Relaxed structures: Sr2LaFe3O9

In Sr2LaFe3O9, one Fe atom in 9 (site 1 of 2) was replaced by Mn or Ru. All runs used one cell of 45 atoms, in which the atoms and the lattice relaxed.

Sr2LaFe3O9 (P-3m1), spin-polarized, relaxed in PBEsol:
{"group": "P-3m1", "cell": {"a": 5.363, "c": 6.566}, "sites": [["Fe", "1b", 0, 0, 0.5], ["Fe", "2d", "1/3", "2/3", 0.1683], ["La", "1a", 0, 0, 0], ["O", "3e", 0, 0.5, 0], ["O", "6i", 0.1645, 0.3289, 0.3284], ["Sr", "2d", "1/3", "2/3", 0.6636]]}

Sr2LaFe3O9 (P-3m1), spin-polarized, relaxed in r2SCAN+rVV10:
{"group": "P-3m1", "cell": {"a": 5.424, "c": 6.641}, "sites": [["Fe", "1b", 0, 0, 0.5], ["Fe", "2d", "1/3", "2/3", 0.1684], ["La", "1a", 0, 0, 0], ["O", "3e", 0, 0.5, 0], ["O", "6i", 0.1644, 0.3289, 0.3284], ["Sr", "2d", "1/3", "2/3", 0.6635]]}

Mn substituting for Fe (site 1 of 2) in Sr2LaFe3O9 (P-3m1), 1 in 9, spin-polarized, relaxed in r2SCAN:
{"group": "R-3", "cell": {"a": 9.432, "c": 19.987}, "sites": [["Fe", "6c", 0, 0, 0.1668], ["Fe", "18f", 0.0001, 0.6664, 0.3896], ["La", "3a", 0, 0, 0], ["La", "6c", 0, 0, 0.3343], ["Mn", "3b", 0, 0, 0.5], ["O", "9e", 0, 0.5, 0], ["O", "18f", 0.0001, 0.1644, 0.2239], ["O", "18f", 0.0001, 0.1625, 0.5568], ["O", "18f", 0.0002, 0.5013, 0.667], ["O", "18f", 0.0004, 0.1642, 0.8907], ["Sr", "18f", 0.0001, 0.3325, 0.4454]]}

Mn substituting for Fe (site 1 of 2) in Sr2LaFe3O9 (P-3m1), 1 in 9, spin-polarized, relaxed in PBEsol:
{"group": "R-3", "cell": {"a": 9.297, "c": 19.707}, "sites": [["Fe", "6c", 0, 0, 0.1666], ["Fe", "18f", 0.0003, 0.3348, 0.6108], ["La", "3a", 0, 0, 0], ["La", "6c", 0, 0, 0.3339], ["Mn", "3b", 0, 0, 0.5], ["O", "9e", 0, 0.5, 0], ["O", "18f", 0.0001, 0.1642, 0.8905], ["O", "18f", 0.0001, 0.8359, 0.7763], ["O", "18f", 0.0004, 0.1641, 0.5574], ["O", "18f", 0.0005, 0.5006, 0.6666], ["Sr", "18f", 0.0004, 0.3344, 0.1124]]}

Mn substituting for Fe (site 1 of 2) in Sr2LaFe3O9 (P-3m1), 1 in 9, spin-polarized, relaxed in r2SCAN+rVV10:
{"group": "R-3", "cell": {"a": 9.399, "c": 19.917}, "sites": [["Fe", "6c", 0, 0, 0.1669], ["Fe", "18f", 0.0001, 0.6662, 0.3896], ["La", "3a", 0, 0, 0], ["La", "6c", 0, 0, 0.3343], ["Mn", "3b", 0, 0, 0.5], ["O", "9e", 0, 0.5, 0], ["O", "18f", 0.0001, 0.1626, 0.5568], ["O", "18f", 0.0002, 0.8358, 0.7762], ["O", "18f", 0.0003, 0.1642, 0.8904], ["O", "18f", 0.0007, 0.5013, 0.6669], ["Sr", "18f", 0.0001, 0.3326, 0.4455]]}

Ru substituting for Fe (site 1 of 2) in Sr2LaFe3O9 (P-3m1), 1 in 9, spin-polarized, relaxed in r2SCAN:
{"group": "R-3", "cell": {"a": 9.474, "c": 20.089}, "sites": [["Fe", "6c", 0, 0, 0.1662], ["Fe", "18f", 0.0002, 0.665, 0.3888], ["La", "3a", 0, 0, 0], ["La", "6c", 0, 0, 0.3309], ["O", "9e", 0, 0.5, 0], ["O", "18f", 0, 0.1655, 0.5575], ["O", "18f", 0.0011, 0.1646, 0.8906], ["O", "18f", 0.0012, 0.503, 0.6669], ["O", "18f", 0.0013, 0.8369, 0.7754], ["Ru", "3b", 0, 0, 0.5], ["Sr", "18f", 0.0004, 0.6643, 0.5549]]}

Ru substituting for Fe (site 1 of 2) in Sr2LaFe3O9 (P-3m1), 1 in 9, spin-polarized, relaxed in PBEsol:
{"group": "R-3", "cell": {"a": 9.334, "c": 19.807}, "sites": [["Fe", "6c", 0, 0, 0.1663], ["Fe", "18f", 0.0001, 0.6644, 0.3887], ["La", "3a", 0, 0, 0], ["La", "6c", 0, 0, 0.331], ["O", "9e", 0, 0.5, 0], ["O", "18f", 0.0006, 0.1641, 0.8906], ["O", "18f", 0.0007, 0.8371, 0.7761], ["O", "18f", 0.001, 0.5005, 0.666], ["O", "18f", 0.0013, 0.1682, 0.5587], ["Ru", "3b", 0, 0, 0.5], ["Sr", "18f", 0.0002, 0.6641, 0.5548]]}

Ru substituting for Fe (site 1 of 2) in Sr2LaFe3O9 (P-3m1), 1 in 9, spin-polarized, relaxed in r2SCAN+rVV10:
{"group": "R-3", "cell": {"a": 9.442, "c": 20.022}, "sites": [["Fe", "6c", 0, 0, 0.1663], ["Fe", "18f", 0.0002, 0.6649, 0.3888], ["La", "3a", 0, 0, 0], ["La", "6c", 0, 0, 0.3311], ["O", "9e", 0, 0.5, 0], ["O", "18f", 0.0001, 0.1659, 0.5576], ["O", "18f", 0.0007, 0.1643, 0.8905], ["O", "18f", 0.0012, 0.5029, 0.6667], ["O", "18f", 0.0013, 0.8369, 0.7756], ["Ru", "3b", 0, 0, 0.5], ["Sr", "18f", 0.0004, 0.6645, 0.5548]]}
